Orthorhombic MgZnGeO4 from first principles

The starting structure is that of MgAl2O4 (Fd-3m), with Al replaced by equal parts of Zn and Ge in one ordered arrangement.

We optimised the atoms and lattice with plane-wave PBEsol in GPAW, keeping the symmetry. We then ran the hybrid HSE06@PBE (GPAW) on the result. For comparison we relaxed it with the machine-learned potential MACE-MPA-0.

Computing times, on virtual CPUs of a shared server
Method | k-points | One run
PBEsol (GPAW) | 6×6×6 | 2.9 min on 6 CPUs
HSE06@PBE (GPAW) | 4×4×4 | 9.1 min on 8 CPUs
MACE-MPA-0 | n/a | under 1 s on 1 CPU
One run is the wall time to compute the 14-atom cell from scratch, at fixed geometry with those k-points, plus any analysis of its bands, orbitals and charges, which differs between methods.

The crystal is orthorhombic (Imma). Its primitive cell in POSCAR format:
MgZnGeO4
1.0
2.9368 -2.9465 4.2819
-2.9368 2.9465 4.2819
-2.9368 -2.9465 -4.2819
O Mg Zn Ge
8 2 2 2
Direct
0.7784 0.7509 0.5275
0.2184 0.7075 0.4891
0.7766 0.2491 0.0275
0.2184 0.2292 0.0109
0.2234 0.7509 0.9725
0.7816 0.7708 0.9891
0.2216 0.2491 0.4725
0.7816 0.2925 0.5109
0.3602 0.1102 0.75
0.6398 0.8898 0.25
0 0.5 0
0.5 0.5 0.5
0 0 0
0 0.5 0.5

At 0 K, MACE-MPA-0 finds no imaginary vibration at the zone centre.

Property | Method and value
Band gap (eV) | PBEsol gives 1.81, HSE06@PBE gives 3.73
Formation energy (eV/atom) | PBEsol gives −1.966, MACE-MPA-0 gives −2.035
Volume per atom (Å³) | PBEsol gives 10.59, MACE-MPA-0 gives 10.98
Bulk modulus (GPa) | MACE-MPA-0 gives 145
Harmonic-mean electron mass (m_e) | PBEsol gives 0.298

In PBEsol the gap is indirect; the valence edge is mainly O p and Zn d; the conduction edge is mainly O s and Ge s.